Tetragonal TaNbRu3Co3 from first principles

The starting structure is that of NbRu3 (Pm-3m), with half of the Nb replaced by Ta and half of the Ru replaced by Co in one ordered arrangement.

The geometry is from r2SCAN (VASP, 450 eV cutoff) under symmetry constraints. Single-point runs followed with LDA (GPAW). Values from PBEsol (VASP) and the machine-learned potential MACE-MPA-0 follow a separate relaxation.

Computing times, on virtual CPUs of a shared Intel Xeon server
Method | k-points | One run
r2SCAN (VASP) | 9×9×5 | not given
r2SCAN (GPAW) | 9×9×5 | 3 min on 8 CPUs
PBEsol (VASP) | 9×9×5 | not given
LDA (GPAW) | 9×9×5 | 4.1 min on 2 CPUs
rSCAN (VASP) | 9×9×5 | not given
MACE-MPA-0 | n/a | under 1 s on 1 CPU
One run is the wall time to compute the 8-atom cell from scratch, at fixed geometry with those k-points, plus any analysis of its bands, orbitals and charges, which differs between methods.

The properties listed below are for a state with no moment on Co. The density of states is a broadened average over interpolated bands, and can be 20% or more from the value at the Fermi level itself.

The crystal is tetragonal (P-4m2). Its primitive cell in JSON:
{"lattice_angstrom": [[3.7679, 0.0, 0.0], [0.0, 3.7679, 0.0], [0.0, 0.0, 7.4396]], "species": ["Co", "Co", "Co", "Nb", "Ru", "Ru", "Ru", "Ta"], "fractional": [[0.0, 0.5, 0.2572], [0.5, 0.5, 0.5], [0.5, 0.0, 0.7428], [0.0, 0.0, 0.0], [0.5, 0.5, 0.0], [0.5, 0.0, 0.2563], [0.0, 0.5, 0.7437], [0.0, 0.0, 0.5]]}

Property | Method and value
Formation energy (eV/atom) | r2SCAN gives −0.098, PBEsol gives −0.187, MACE-MPA-0 gives −0.169
Bulk modulus (GPa) | MACE-MPA-0 gives 254
Density of states within 0.4 eV of E_F (states/eV per atom) | r2SCAN gives 1.04, PBEsol gives 1.11, LDA gives 1.15

At 0 K, PBEsol finds no imaginary vibration at the zone centre.